Relaxed structures: InSe

A uniaxial stress strained InSe along [1-100]. Positive strain is tensile. The atoms and the rest of the lattice relaxed, so that the only stress is the imposed one.

InSe (R3m), relaxed in HSE06+D3 (VASP):
{"group": "R3m", "cell": {"a": 4.029, "c": 25.704}, "sites": [["In", "3a", 0, 0, 0.1085], ["In", "3a", 0, 0, 0], ["Se", "3a", 0, 0, 0.2848], ["Se", "3a", 0, 0, 0.4904]]}

InSe (R3m), relaxed in rev-vdW-DF2 (VASP):
{"group": "R3m", "cell": {"a": 4.058, "c": 25.121}, "sites": [["In", "3a", 0, 0, 0.0016], ["In", "3a", 0, 0, 0.8899], ["Se", "3a", 0, 0, 0.5053], ["Se", "3a", 0, 0, 0.7195]]}

InSe (R3m), -2% uniaxial strain along [1-100], relaxed in HSE06+D3 (VASP):
{"group": "Cm", "cell": {"a": 6.838, "b": 4.055, "c": 8.918, "beta": 105.35}, "sites": [["In", "2a", 0.0032, 0, 0.9994], ["In", "2a", 0.3917, 0.5, 0.6753], ["Se", "2a", 0.0042, 0.5, 0.5282], ["Se", "2a", 0.2172, 0.5, 0.1463]]}

InSe (R3m), -2% uniaxial strain along [1-100], relaxed in rev-vdW-DF2 (VASP):
{"group": "Cm", "cell": {"a": 6.889, "b": 4.083, "c": 8.745, "beta": 105.74}, "sites": [["In", "2a", 0.0048, 0, 0.0039], ["In", "2a", 0.3902, 0.5, 0.6708], ["Se", "2a", 0.0001, 0.5, 0.5159], ["Se", "2a", 0.2213, 0.5, 0.1586]]}

InSe (R3m), -2% uniaxial strain along [1-100], relaxed in r2SCAN+D3(BJ) (VASP):
{"group": "Cm", "cell": {"a": 6.829, "b": 4.05, "c": 8.797, "beta": 105.52}, "sites": [["In", "2a", 0.004, 0, 0.0016], ["In", "2a", 0.391, 0.5, 0.673], ["Se", "2a", 0.0021, 0.5, 0.522], ["Se", "2a", 0.2192, 0.5, 0.1525]]}

InSe (R3m), -1% uniaxial strain along [1-100], relaxed in HSE06+D3 (VASP):
{"group": "Cm", "cell": {"a": 6.907, "b": 4.04, "c": 8.894, "beta": 105.25}, "sites": [["In", "2a", 0.0015, 0, 0.9998], ["In", "2a", 0.3916, 0.5, 0.6749], ["Se", "2a", 0.0071, 0.5, 0.5284], ["Se", "2a", 0.2161, 0.5, 0.1462]]}

InSe (R3m), -1% uniaxial strain along [1-100], relaxed in rev-vdW-DF2 (VASP):
{"group": "Cm", "cell": {"a": 6.959, "b": 4.071, "c": 8.718, "beta": 105.67}, "sites": [["In", "2a", 0.0032, 0, 0.0045], ["In", "2a", 0.3901, 0.5, 0.6703], ["Se", "2a", 0.0028, 0.5, 0.5158], ["Se", "2a", 0.2204, 0.5, 0.1586]]}

InSe (R3m), -1% uniaxial strain along [1-100], relaxed in r2SCAN+D3(BJ) (VASP):
{"group": "Cm", "cell": {"a": 6.899, "b": 4.036, "c": 8.774, "beta": 105.43}, "sites": [["In", "2a", 0.0022, 0, 0.002], ["In", "2a", 0.391, 0.5, 0.6726], ["Se", "2a", 0.0051, 0.5, 0.5222], ["Se", "2a", 0.2181, 0.5, 0.1524]]}

InSe (R3m), +1% uniaxial strain along [1-100], relaxed in HSE06+D3 (VASP):
{"group": "Cm", "cell": {"a": 7.047, "b": 4.017, "c": 8.844, "beta": 105.16}, "sites": [["In", "2a", 0.3915, 0.5, 0.6739], ["In", "2a", 0.4986, 0.5, 0.0007], ["Se", "2a", 0.0119, 0.5, 0.5286], ["Se", "2a", 0.2144, 0.5, 0.1459]]}

InSe (R3m), +1% uniaxial strain along [1-100], relaxed in rev-vdW-DF2 (VASP):
{"group": "Cm", "cell": {"a": 7.1, "b": 4.048, "c": 8.667, "beta": 105.62}, "sites": [["In", "2a", 0.0003, 0, 0.0055], ["In", "2a", 0.3897, 0.5, 0.6692], ["Se", "2a", 0.0076, 0.5, 0.5159], ["Se", "2a", 0.2188, 0.5, 0.1586]]}

InSe (R3m), +1% uniaxial strain along [1-100], relaxed in r2SCAN+D3(BJ) (VASP):
{"group": "Cm", "cell": {"a": 7.038, "b": 4.012, "c": 8.726, "beta": 105.41}, "sites": [["In", "2a", 0.3904, 0.5, 0.6716], ["In", "2a", 0.4996, 0.5, 0.003], ["Se", "2a", 0.0094, 0.5, 0.5223], ["Se", "2a", 0.217, 0.5, 0.1522]]}

InSe (R3m), +2% uniaxial strain along [1-100], relaxed in HSE06+D3 (VASP):
{"group": "Cm", "cell": {"a": 7.117, "b": 4.007, "c": 8.826, "beta": 105.16}, "sites": [["In", "2a", 0.3912, 0.5, 0.6735], ["In", "2a", 0.4974, 0.5, 0.0011], ["Se", "2a", 0.0139, 0.5, 0.529], ["Se", "2a", 0.2138, 0.5, 0.1456]]}

InSe (R3m), +2% uniaxial strain along [1-100], relaxed in rev-vdW-DF2 (VASP):
{"group": "Cm", "cell": {"a": 7.17, "b": 4.039, "c": 8.635, "beta": 105.64}, "sites": [["In", "2a", 0.3894, 0.5, 0.6685], ["In", "2a", 0.4993, 0.5, 0.0062], ["Se", "2a", 0.0094, 0.5, 0.5158], ["Se", "2a", 0.2184, 0.5, 0.1587]]}

InSe (R3m), +2% uniaxial strain along [1-100], relaxed in r2SCAN+D3(BJ) (VASP):
{"group": "Cm", "cell": {"a": 7.108, "b": 4.002, "c": 8.7, "beta": 105.43}, "sites": [["In", "2a", 0.3901, 0.5, 0.6711], ["In", "2a", 0.4985, 0.5, 0.0035], ["Se", "2a", 0.0113, 0.5, 0.5224], ["Se", "2a", 0.2165, 0.5, 0.1522]]}

InSe (R3m), +2% uniaxial strain along [1-100], other dimensions held, relaxed in HSE06+D3 (VASP):
{"group": "Cm", "cell": {"a": 7.117, "b": 4.028, "c": 8.885, "beta": 105.49}, "sites": [["In", "2a", 0.3906, 0.5, 0.6742], ["In", "2a", 0.4987, 0.5, 0.0004], ["Se", "2a", 0.0118, 0.5, 0.5308], ["Se", "2a", 0.2153, 0.5, 0.1437]]}

InSe (R3m), +2% uniaxial strain along [1-100], other dimensions held, relaxed in rev-vdW-DF2 (VASP):
{"group": "Cm", "cell": {"a": 7.17, "b": 4.058, "c": 8.708, "beta": 105.93}, "sites": [["In", "2a", 0.0003, 0, 0.0054], ["In", "2a", 0.3889, 0.5, 0.6693], ["Se", "2a", 0.0076, 0.5, 0.5179], ["Se", "2a", 0.2195, 0.5, 0.1566]]}

InSe (R3m), +2% uniaxial strain along [1-100], other dimensions held, relaxed in r2SCAN+D3(BJ) (VASP):
{"group": "Cm", "cell": {"a": 7.108, "b": 4.023, "c": 8.762, "beta": 105.69}, "sites": [["In", "2a", 0.3897, 0.5, 0.6718], ["In", "2a", 0.4995, 0.5, 0.0028], ["Se", "2a", 0.0096, 0.5, 0.5243], ["Se", "2a", 0.2175, 0.5, 0.1503]]}
